C6H6Al2F2O4 (P-1)

C6H6Al2F2O4 was derived from C6H6B2F2O4 (P-1) by replacing B by Al.

How was it computed?
VASP relaxed the cell in HSE06+D3, with PBE PAW potentials (H, C, O, F, Al), a 520 eV cutoff, Gaussian smearing of 0.02 eV, 25% exact exchange screened at 0.2 1/Å, and energies, forces and stresses corrected to twice the k-points along each axis by r2SCAN's change. A copy was also relaxed with r2SCAN+D3(BJ) (our DFT code).

Computing times, on virtual CPUs of a shared AMD EPYC server
Method | k-points | One run
HSE06+D3 (VASP) | 3×3×2 | not given
r2SCAN+D3(BJ) (our DFT code) | 4×4×3 | 36 s on 1 CPU
r2SCAN+D4 (our DFT code) | 4×4×3 | 33 s on 1 CPU
ωB97X (VASP) | 2×2×2 | not given
HSE06+BSE (VASP) | 6×5×4 | not given
One run is the wall time to compute the 20-atom cell from scratch, at fixed geometry with those k-points, plus any analysis of its bands, orbitals and charges, which differs between methods. Semilocal runs correct the energies, forces and stresses of HSE06+D3 (VASP) for a coarse k-mesh, and a single run's time leaves them out. The time of a method with +BSE in its name includes its semilocal bands and screening, but not the run whose gap it borrows.

An atom moved by 0.9 Å as the cell relaxed, so its bonds may not be those that it was built with. The cell's proportions changed by 35% as it relaxed. The formation energy's elemental references include diamond-cubic C. HSE06+D3 (VASP): In tests on layered crystals, this functional mostly had a layer's own lattice within 1%, but put the layers 2 to 3% too far apart. The HSE06+D3 k-mesh is coarse, which can put its gap about 0.05 eV off.

What does the calculation predict?
Property | HSE06+D3 | r2SCAN+D3(BJ)
Band gap (eV) | 4.53 | 3.66
Formation energy (eV/atom) | n/a | −1.060
Volume per atom (Å³) | 10.51 | 10.21

In HSE06+D3 the gap is indirect. ωB97X typically makes a semiconductor's gap 4.2 eV too wide. The hybrid ωB97X in the program VASP disagrees on the band gap, giving 9.50 eV. Excitons were added by the Bethe-Salpeter equation (HSE06+BSE, in VASP), on PBEsol bands moved rigidly to the gap of HSE06+D3. In tests, such excitons' binding energies lay up to 35% above those of published calculations. The ions are held still. In a polar crystal their screening weakens the real binding, at times severalfold if it is well under 1 eV. The equation's k-mesh and limited bands can put its refractive index 5% off, or 10% near the absorption edge. HSE06's gap is often 1 to 3 eV too narrow in a wide-gap crystal, and about 1 eV in a thin film, which puts the excitons too low by as much, and an index up to 15% too high. In HSE06+BSE, the lowest direct exciton's binding energy is 1.65 eV, the lowest bright exciton's energy is 2.95 eV and the mean refractive index at 589 nm is 1.78. The binding energy counts from the smallest direct gap, and that exciton is bright.

What is known of its stability?
At 0 K, rVV10 in our DFT code finds no imaginary vibration at the zone centre.

Where are the atoms?
Triclinic, P-1 (No. 2), with a = 4.937 Å, b = 5.158 Å, c = 8.572 Å, α = 80.9°, β = 85.6°, γ = 77.6°
H 2i (0.103, 0.744, 0.442), 2i (0.762, 0.010, 0.401), 2i (0.194, 0.188, 0.975)
Al 2i (0.392, 0.382, 0.635)
C 2i (0.548, 0.551, 0.154), 2i (0.671, 0.675, 0.018), 2i (0.381, 0.380, 0.128)
O 2i (0.295, 0.683, 0.491), 2i (0.170, 0.167, 0.628)
F 2i (0.256, 0.253, 0.258)